Relaxed structures: ZnSO4

Hydrostatic pressure was applied to ZnSO4. The atoms and the lattice relaxed at each pressure.

ZnSO4 (F-43m), at 1.5 GPa, relaxed in PBE (Quantum ESPRESSO):
{"group": "F-43m", "cell": {"a": 7.808}, "sites": [["O", "16e", 0.1087, 0.1087, 0.1087], ["S", "4a", 0, 0, 0], ["Zn", "4c", 0.25, 0.25, 0.25]]}

ZnSO4 (F-43m), at 3 GPa, relaxed in PBE (Quantum ESPRESSO):
{"group": "F-43m", "cell": {"a": 7.761}, "sites": [["O", "16e", 0.109, 0.109, 0.109], ["S", "4a", 0, 0, 0], ["Zn", "4c", 0.25, 0.25, 0.25]]}

ZnSO4 (F-43m), at 4.5 GPa, relaxed in PBE (Quantum ESPRESSO):
{"group": "F-43m", "cell": {"a": 7.718}, "sites": [["O", "16e", 0.1094, 0.1094, 0.1094], ["S", "4a", 0, 0, 0], ["Zn", "4c", 0.25, 0.25, 0.25]]}

ZnSO4 (F-43m), at 6 GPa, relaxed in PBE (Quantum ESPRESSO):
{"group": "F-43m", "cell": {"a": 7.679}, "sites": [["O", "16e", 0.1096, 0.1096, 0.1096], ["S", "4a", 0, 0, 0], ["Zn", "4c", 0.25, 0.25, 0.25]]}
